Relaxed structures: WO3

The amount of Cu in WO3 was varied, by putting it in place of one W atom in cells of 36 and 24 atoms. In each cell the atoms and the lattice relaxed.

Cu substituting for W in WO3 (P6/mmm), 11.1% Cu, spin-polarized, relaxed in r2SCAN:
{"group": "C2/m", "cell": {"a": 10.604, "b": 12.75, "c": 8.314, "beta": 106.67}, "sites": [["Cu", "2c", 0, 0, 0.5], ["O", "2b", 0, 0.5, 0], ["O", "4f", 0.25, 0.25, 0.5], ["O", "4h", 0, 0.2862, 0.5], ["O", "4i", 0.1661, 0, 0.6661], ["O", "8j", 0.0614, 0.1053, 0.377], ["O", "8j", 0.085, 0.2471, 0.8328], ["O", "8j", 0.1024, 0.3927, 0.2817], ["O", "8j", 0.166, 0.2129, 0.1665], ["O", "8j", 0.2212, 0.3927, 0.0433], ["W", "4e", 0.25, 0.25, 0], ["W", "4i", 0.1757, 0.5, 0.1902], ["W", "8j", 0.0823, 0.2389, 0.3365]]}

Cu substituting for W in WO3 (P6/mmm), 11.1% Cu, spin-polarized, relaxed in PBEsol:
{"group": "C2/m", "cell": {"a": 10.61, "b": 12.769, "c": 8.309, "beta": 106.86}, "sites": [["Cu", "2c", 0, 0, 0.5], ["O", "2b", 0, 0.5, 0], ["O", "4f", 0.25, 0.25, 0.5], ["O", "4h", 0, 0.2858, 0.5], ["O", "4i", 0.1673, 0, 0.6681], ["O", "8j", 0.0612, 0.1052, 0.3765], ["O", "8j", 0.0846, 0.2484, 0.833], ["O", "8j", 0.1031, 0.3921, 0.2824], ["O", "8j", 0.166, 0.2135, 0.1665], ["O", "8j", 0.2224, 0.3925, 0.0446], ["W", "4e", 0.25, 0.25, 0], ["W", "4i", 0.1723, 0.5, 0.1848], ["W", "8j", 0.0822, 0.2395, 0.3365]]}

Cu substituting for W in WO3 (P6/mmm), 16.7% Cu, relaxed in r2SCAN:
{"group": "Cmmm", "cell": {"a": 7.365, "b": 12.657, "c": 7.598}, "sites": [["Cu", "2b", 0, 0.5, 0], ["O", "4i", 0, 0.2089, 0], ["O", "4j", 0, 0.2138, 0.5], ["O", "4l", 0, 0.5, 0.2563], ["O", "8m", 0.25, 0.25, 0.2513], ["O", "8p", 0.1779, 0.3921, 0], ["O", "8q", 0.1823, 0.3931, 0.5], ["W", "2c", 0, 0.5, 0.5], ["W", "4e", 0.25, 0.25, 0], ["W", "4f", 0.25, 0.25, 0.5]]}

Cu substituting for W in WO3 (P6/mmm), 16.7% Cu, relaxed in PBEsol:
{"group": "Cmmm", "cell": {"a": 7.373, "b": 12.677, "c": 7.602}, "sites": [["Cu", "2b", 0, 0.5, 0], ["O", "4i", 0, 0.209, 0], ["O", "4j", 0, 0.2141, 0.5], ["O", "4l", 0, 0.5, 0.2563], ["O", "8m", 0.25, 0.25, 0.2513], ["O", "8p", 0.1773, 0.3917, 0], ["O", "8q", 0.1817, 0.3929, 0.5], ["W", "2c", 0, 0.5, 0.5], ["W", "4e", 0.25, 0.25, 0], ["W", "4f", 0.25, 0.25, 0.5]]}
